Crystal record: Co4Pt2Ni (C2/m)

The starting structure is that of Co (Fm-3m), with 1/7 of the Co replaced by Ni and 2/7 of the Co replaced by Pt in one ordered arrangement.

Method
VASP relaxed the cell in PBEsol, with PBE PAW potentials (Co, Ni, Pt), a 450 eV cutoff, Gaussian smearing of 0.1 eV. A copy was also relaxed with the machine-learned potential MACE-MPA-0.

Computing times, on virtual CPUs of a shared server
Method | k-points | One run
PBEsol (VASP) | 14×14×5 | 2.8 min on 12 CPUs
MACE-MPA-0 | n/a | under 1 s on 1 CPU
One run is the wall time to compute the 7-atom cell from scratch, at fixed geometry with those k-points, plus any analysis of its bands, orbitals and charges, which differs between methods.

The density of states is a broadened average over interpolated bands, and can be 20% or more from the value at the Fermi level itself. The spins were started parallel, and another order may lie lower.

Properties
Formation energy (eV/atom): PBEsol gives 0.008, MACE-MPA-0 gives −0.009
Spin moment per atom (μB): PBEsol gives 1.17
Volume per atom (Å³): PBEsol gives 11.93, MACE-MPA-0 gives 12.58
Bulk modulus (GPa): MACE-MPA-0 gives 220
Density of states at E_F (states/eV per atom): PBEsol gives 1.19

It has no band gap in PBEsol, and the states at the Fermi level are mainly Co d.

Stability
At 0 K, MACE-MPA-0 finds no imaginary vibration in a supercell of 56 atoms.

Structure
The crystal is monoclinic (C2/m). Its primitive cell in POSCAR format:
Co4Pt2Ni
1.0
4.2541 -1.3048 0.0649
4.2541 1.3048 0.0649
-0.656 0 7.5133
Co Ni Pt
4 1 2
Direct
0.7831 0.7831 0.6275
0.0768 0.0768 0.7682
0.9232 0.9232 0.2318
0.2169 0.2169 0.3725
0.5 0.5 0.5
0.3599 0.3599 0.9129
0.6401 0.6401 0.0871